Relaxed structures: HfTa2Pt2S10

One point defect at a time was put into HfTa2Pt2S10: Hf interstitial; Pt interstitial. The perfect cell has 30 atoms. Its lattice was held, and the atoms relaxed.

A neutral Hf interstitial in HfTa2Pt2S10 (P-1), 30-atom cell, relaxed in r2SCAN+D3(BJ):
31
Lattice="-6.5334 1.7393 -0.0775 0 6.9571 0 0.877 -3.4786 -13.24" pbc="T T T"
Hf -5.437 -1.721 -13.238
S -3.549 -0.033 -13.216
Pt -3.044 -1.79 -11.7
Pt -3.592 1.699 -11.582
S 0.614 0.011 -10.866
S 0.487 3.515 -10.754
S -2.473 -0.008 -10.304
S -2.527 3.39 -10.293
Ta -4.755 0.097 -9.569
Ta -4.816 3.455 -9.643
S -0.454 -1.739 -8.223
S -0.464 1.734 -8.218
S -4.028 1.76 -7.987
S -3.929 5.219 -8.012
Hf -6.06 5.211 -6.827
Hf 0.246 -0.004 -6.542
S -1.859 3.474 -5.543
S -1.782 -0.001 -5.294
S -5.248 6.955 -5.151
S -5.266 3.476 -5.147
Ta -0.9 2.032 -3.879
Ta -0.86 4.903 -3.898
S -3.072 5.202 -2.859
S -3.13 1.78 -2.837
S -0.215 -0.007 -2.455
S -6.19 5.206 -2.489
Pt -2.008 3.493 -1.632
Pt -2.393 6.974 -1.394
S -4.383 6.958 -0.07
S -1.512 1.8 -0.046
S -1.552 5.189 -0.023

A neutral Hf interstitial in HfTa2Pt2S10 (P-1), 30-atom cell, relaxed in rVV10:
31
Lattice="-6.5436 1.7668 -0.0189 0 7.0671 0 0.9988 -3.5336 -13.3797" pbc="T T T"
Hf -5.35 -1.756 -13.313
S -3.442 -0.047 -13.319
Pt -2.926 -1.843 -11.773
Pt -3.49 1.707 -11.64
S 0.696 0.021 -10.967
S 0.597 3.591 -10.856
S -2.35 -0.042 -10.338
S -2.396 3.433 -10.333
Ta -4.718 3.53 -9.7
Ta -4.647 0.137 -9.562
S -0.38 -1.764 -8.295
S -0.386 1.764 -8.298
S -3.921 1.808 -7.986
S -3.827 5.306 -8.011
Hf -5.986 5.294 -6.835
Hf 0.314 0 -6.599
S -1.826 3.528 -5.607
S -1.755 -0.002 -5.37
S -5.208 3.532 -5.125
S -5.191 7.068 -5.128
Ta -0.875 2.056 -3.921
Ta -0.827 4.984 -3.941
S -3.151 1.802 -2.914
S -3.089 5.29 -2.938
S -0.177 -0.007 -2.49
S -6.164 5.284 -2.452
Pt -2.036 3.547 -1.669
Pt -2.421 7.086 -1.428
S -1.529 1.836 -0.042
S -1.587 5.266 -0.014
S -4.428 7.056 -0.049

A neutral Pt interstitial in HfTa2Pt2S10 (P-1), 30-atom cell, relaxed in r2SCAN+D3(BJ):
31
Lattice="-6.5334 1.7393 -0.0775 0 6.9571 0 0.877 -3.4786 -13.24" pbc="T T T"
S -1.192 -1.792 -13.026
S -1.192 1.669 -13.019
Pt -3.311 -1.8 -11.98
Pt -3.311 1.683 -11.976
S -5.485 1.695 -10.925
S -5.48 5.163 -10.923
S -2.635 -0.064 -10.495
S -2.629 3.424 -10.491
Ta -4.819 -0.045 -9.278
Ta -4.818 3.432 -9.263
S -0.529 -1.853 -8.301
S -0.535 1.745 -8.296
S -3.906 1.688 -7.854
S -3.862 5.173 -7.837
Hf 0.227 -0.053 -6.754
Hf 0.43 3.426 -6.581
S -1.896 -0.061 -5.463
S -1.875 3.415 -5.488
S -5.16 0.166 -5.207
S -5.178 3.205 -5.193
Ta -0.829 5.115 -4.095
Ta -0.856 1.73 -4.044
Pt -5.136 5.164 -3.96
S -3.14 1.671 -2.841
S -3.088 5.156 -2.814
S -0.369 -0.064 -2.384
S -0.481 3.43 -2.304
Pt -2.646 3.409 -1.282
Pt -2.559 6.903 -1.309
S -4.706 6.896 -0.266
S -4.817 3.422 -0.218

A neutral Pt interstitial in HfTa2Pt2S10 (P-1), 30-atom cell, relaxed in rVV10:
31
Lattice="-6.5436 1.7668 -0.0189 0 7.0671 0 0.9988 -3.5336 -13.3797" pbc="T T T"
S -1.044 -1.818 -13.103
S -1.041 1.695 -13.095
Pt -3.217 -1.828 -12.061
Pt -3.216 1.711 -12.058
S -5.438 1.72 -10.997
S -5.432 5.243 -10.994
S -2.55 -0.064 -10.539
S -2.541 3.48 -10.536
Ta -4.771 -0.046 -9.328
Ta -4.768 3.483 -9.316
S -0.505 -1.887 -8.403
S -0.511 1.777 -8.4
S -3.847 1.714 -7.892
S -3.802 5.252 -7.872
Hf 0.247 -0.053 -6.855
Hf 0.474 3.477 -6.668
S -1.864 -0.065 -5.502
S -1.849 3.472 -5.536
S -5.102 0.185 -5.234
S -5.123 3.238 -5.217
Ta -0.801 1.765 -4.077
Ta -0.765 5.189 -4.127
Pt -5.073 5.245 -3.976
S -3.108 1.699 -2.847
S -3.02 5.237 -2.807
S -0.288 -0.06 -2.403
S -0.416 3.481 -2.307
Pt -2.614 3.461 -1.25
Pt -2.518 7.016 -1.281
S -4.849 3.477 -0.19
S -4.722 7.006 -0.243
